Relaxed structures: CrGa2S4

Biaxial strain was applied to CrGa2S4 in the (0001) plane. Positive strain is tensile. The atoms and the rest of the lattice relaxed, so that the only stress is the imposed one.

CrGa2S4 (P-3m1), spin-polarized, relaxed in r2SCAN+rVV10:
{"group": "P-3m1", "cell": {"a": 3.667, "c": 12.148}, "sites": [["Cr", "1a", 0, 0, 0], ["Ga", "2d", "1/3", "2/3", 0.2895], ["S", "2d", "1/3", "2/3", 0.106], ["S", "2d", "1/3", "2/3", 0.6286]]}

CrGa2S4 (P-3m1), -1.5% biaxial strain in the (0001) plane, spin-polarized, relaxed in r2SCAN+rVV10:
{"group": "P-3m1", "cell": {"a": 3.611, "c": 12.26}, "sites": [["Cr", "1a", 0, 0, 0], ["Ga", "2d", "1/3", "2/3", 0.2886], ["S", "2d", "1/3", "2/3", 0.1068], ["S", "2d", "1/3", "2/3", 0.6277]]}

CrGa2S4 (P-3m1), -1.5% biaxial strain in the (0001) plane, spin-polarized, relaxed in rVV10:
{"group": "P-3m1", "cell": {"a": 3.665, "c": 12.148}, "sites": [["Cr", "1a", 0, 0, 0], ["Ga", "2d", "1/3", "2/3", 0.2893], ["S", "2d", "1/3", "2/3", 0.1], ["S", "2d", "1/3", "2/3", 0.6258]]}

CrGa2S4 (P-3m1), -0.75% biaxial strain in the (0001) plane, spin-polarized, relaxed in r2SCAN+rVV10:
{"group": "P-3m1", "cell": {"a": 3.639, "c": 12.204}, "sites": [["Cr", "1a", 0, 0, 0], ["Ga", "2d", "1/3", "2/3", 0.289], ["S", "2d", "1/3", "2/3", 0.1064], ["S", "2d", "1/3", "2/3", 0.6281]]}

CrGa2S4 (P-3m1), -0.75% biaxial strain in the (0001) plane, spin-polarized, relaxed in rVV10:
{"group": "P-3m1", "cell": {"a": 3.693, "c": 12.203}, "sites": [["Cr", "1a", 0, 0, 0], ["Ga", "2d", "1/3", "2/3", 0.2917], ["S", "2d", "1/3", "2/3", 0.1028], ["S", "2d", "1/3", "2/3", 0.6244]]}

CrGa2S4 (P-3m1), +0.75% biaxial strain in the (0001) plane, spin-polarized, relaxed in r2SCAN+rVV10:
{"group": "P-3m1", "cell": {"a": 3.694, "c": 12.096}, "sites": [["Cr", "1a", 0, 0, 0], ["Ga", "2d", "1/3", "2/3", 0.2899], ["S", "2d", "1/3", "2/3", 0.1055], ["S", "2d", "1/3", "2/3", 0.6291]]}

CrGa2S4 (P-3m1), +0.75% biaxial strain in the (0001) plane, spin-polarized, relaxed in rVV10:
{"group": "P-3m1", "cell": {"a": 3.749, "c": 12.095}, "sites": [["Cr", "1a", 0, 0, 0], ["Ga", "2d", "1/3", "2/3", 0.2928], ["S", "2d", "1/3", "2/3", 0.1022], ["S", "2d", "1/3", "2/3", 0.6256]]}

CrGa2S4 (P-3m1), +1.5% biaxial strain in the (0001) plane, spin-polarized, relaxed in r2SCAN+rVV10 (doubtful):
{"group": "P-3m1", "cell": {"a": 3.721, "c": 12.038}, "sites": [["Cr", "1a", 0, 0, 0], ["Ga", "2d", "1/3", "2/3", 0.2905], ["S", "2d", "1/3", "2/3", 0.105], ["S", "2d", "1/3", "2/3", 0.6296]]}

CrGa2S4 (P-3m1), +1.5% biaxial strain in the (0001) plane, spin-polarized, relaxed in rVV10:
{"group": "P-3m1", "cell": {"a": 3.777, "c": 12.041}, "sites": [["Cr", "1a", 0, 0, 0], ["Ga", "2d", "1/3", "2/3", 0.2933], ["S", "2d", "1/3", "2/3", 0.1019], ["S", "2d", "1/3", "2/3", 0.6263]]}

CrGa2S4 (P-3m1), +1.5% biaxial strain in the (0001) plane, other dimensions held, spin-polarized, relaxed in r2SCAN+rVV10:
{"group": "P-3m1", "cell": {"a": 3.721, "c": 12.153}, "sites": [["Cr", "1a", 0, 0, 0], ["Ga", "2d", "1/3", "2/3", 0.2883], ["S", "2d", "1/3", "2/3", 0.1044], ["S", "2d", "1/3", "2/3", 0.6322]]}

CrGa2S4 (P-3m1), +1.5% biaxial strain in the (0001) plane, other dimensions held, spin-polarized, relaxed in rVV10:
{"group": "P-3m1", "cell": {"a": 3.777, "c": 12.149}, "sites": [["Cr", "1a", 0, 0, 0], ["Ga", "2d", "1/3", "2/3", 0.2915], ["S", "2d", "1/3", "2/3", 0.1014], ["S", "2d", "1/3", "2/3", 0.6284]]}
